Relaxed structures: Cs2PtCl4

In Cs2PtCl4, one Pt atom in 4 was replaced by Cu or Ga. All runs used one cell of 28 atoms, in which the atoms and the lattice relaxed.

Cs2PtCl4 (P4/mmm), relaxed in HSE06:
{"group": "P4/mmm", "cell": {"a": 7.525, "c": 4.766}, "sites": [["Cl", "4j", 0.2171, 0.2171, 0], ["Cs", "2e", 0, 0.5, 0.5], ["Pt", "1a", 0, 0, 0]]}

Cs2PtCl4 (P4/mmm), relaxed in r2SCAN+D3(BJ)-ATM:
{"group": "P4/mmm", "cell": {"a": 7.342, "c": 4.717}, "sites": [["Cl", "4j", 0.2231, 0.2231, 0], ["Cs", "2e", 0, 0.5, 0.5], ["Pt", "1a", 0, 0, 0]]}

Cu substituting for Pt in Cs2PtCl4 (P4/mmm), 1 in 4, spin-polarized, relaxed in HSE06:
{"group": "I4/mmm", "cell": {"a": 10.715, "c": 18.87}, "sites": [["Cl", "8i", 0, 0.2133, 0], ["Cl", "8j", 0, 0.2156, 0.5], ["Cl", "16n", 0, 0.2156, 0.2488], ["Cs", "16m", 0.249, 0.249, 0.3757], ["Cu", "2a", 0, 0, 0], ["Pt", "2b", 0, 0, 0.5], ["Pt", "4e", 0, 0, 0.2486]]}

Cu substituting for Pt in Cs2PtCl4 (P4/mmm), 1 in 4, spin-polarized, relaxed in PBEsol:
{"group": "I4/mmm", "cell": {"a": 10.415, "c": 18.538}, "sites": [["Cl", "8i", 0, 0.2171, 0], ["Cl", "8j", 0, 0.2205, 0.5], ["Cl", "16n", 0, 0.2205, 0.249], ["Cs", "16m", 0.2491, 0.2491, 0.3757], ["Cu", "2a", 0, 0, 0], ["Pt", "2b", 0, 0, 0.5], ["Pt", "4e", 0, 0, 0.2489]]}

Cu substituting for Pt in Cs2PtCl4 (P4/mmm), 1 in 4, spin-polarized, relaxed in r2SCAN:
{"group": "I4/mmm", "cell": {"a": 10.583, "c": 18.754}, "sites": [["Cl", "8i", 0, 0.2156, 0], ["Cl", "8j", 0, 0.219, 0.5], ["Cl", "16n", 0, 0.219, 0.2489], ["Cs", "16m", 0.249, 0.249, 0.3757], ["Cu", "2a", 0, 0, 0], ["Pt", "2b", 0, 0, 0.5], ["Pt", "4e", 0, 0, 0.2487]]}

Cu substituting for Pt in Cs2PtCl4 (P4/mmm), 1 in 4, spin-polarized, relaxed in r2SCAN+D3(BJ)-ATM:
{"group": "I4/mmm", "cell": {"a": 10.473, "c": 18.641}, "sites": [["Cl", "8i", 0, 0.2177, 0], ["Cl", "8j", 0, 0.2212, 0.5], ["Cl", "16n", 0, 0.2212, 0.2489], ["Cs", "16m", 0.249, 0.249, 0.3756], ["Cu", "2a", 0, 0, 0], ["Pt", "2b", 0, 0, 0.5], ["Pt", "4e", 0, 0, 0.2488]]}

Ga substituting for Pt in Cs2PtCl4 (P4/mmm), 1 in 4, spin-polarized, relaxed in HSE06:
{"group": "I4/mmm", "cell": {"a": 10.816, "c": 18.731}, "sites": [["Cl", "8i", 0, 0.2296, 0], ["Cl", "8j", 0, 0.2135, 0.5], ["Cl", "16n", 0, 0.2136, 0.2467], ["Cs", "16m", 0.2465, 0.2465, 0.3756], ["Ga", "2a", 0, 0, 0], ["Pt", "2b", 0, 0, 0.5], ["Pt", "4e", 0, 0, 0.2462]]}

Ga substituting for Pt in Cs2PtCl4 (P4/mmm), 1 in 4, spin-polarized, relaxed in PBEsol:
{"group": "I4/mmm", "cell": {"a": 10.539, "c": 18.326}, "sites": [["Cl", "8i", 0, 0.2345, 0], ["Cl", "8j", 0, 0.2179, 0.5], ["Cl", "16n", 0, 0.218, 0.2464], ["Cs", "16m", 0.2463, 0.2463, 0.3756], ["Ga", "2a", 0, 0, 0], ["Pt", "2b", 0, 0, 0.5], ["Pt", "4e", 0, 0, 0.2457]]}

Ga substituting for Pt in Cs2PtCl4 (P4/mmm), 1 in 4, spin-polarized, relaxed in r2SCAN:
{"group": "I4/mmm", "cell": {"a": 10.698, "c": 18.568}, "sites": [["Cl", "8i", 0, 0.2319, 0], ["Cl", "8j", 0, 0.2166, 0.5], ["Cl", "16n", 0, 0.2167, 0.2467], ["Cs", "16m", 0.2464, 0.2464, 0.3755], ["Ga", "2a", 0, 0, 0], ["Pt", "2b", 0, 0, 0.5], ["Pt", "4e", 0, 0, 0.2461]]}

Ga substituting for Pt in Cs2PtCl4 (P4/mmm), 1 in 4, spin-polarized, relaxed in r2SCAN+D3(BJ)-ATM:
{"group": "I4/mmm", "cell": {"a": 10.595, "c": 18.43}, "sites": [["Cl", "8i", 0, 0.2339, 0], ["Cl", "8j", 0, 0.2185, 0.5], ["Cl", "16n", 0, 0.2187, 0.2468], ["Cs", "16m", 0.2465, 0.2465, 0.3755], ["Ga", "2a", 0, 0, 0], ["Pt", "2b", 0, 0, 0.5], ["Pt", "4e", 0, 0, 0.2462]]}
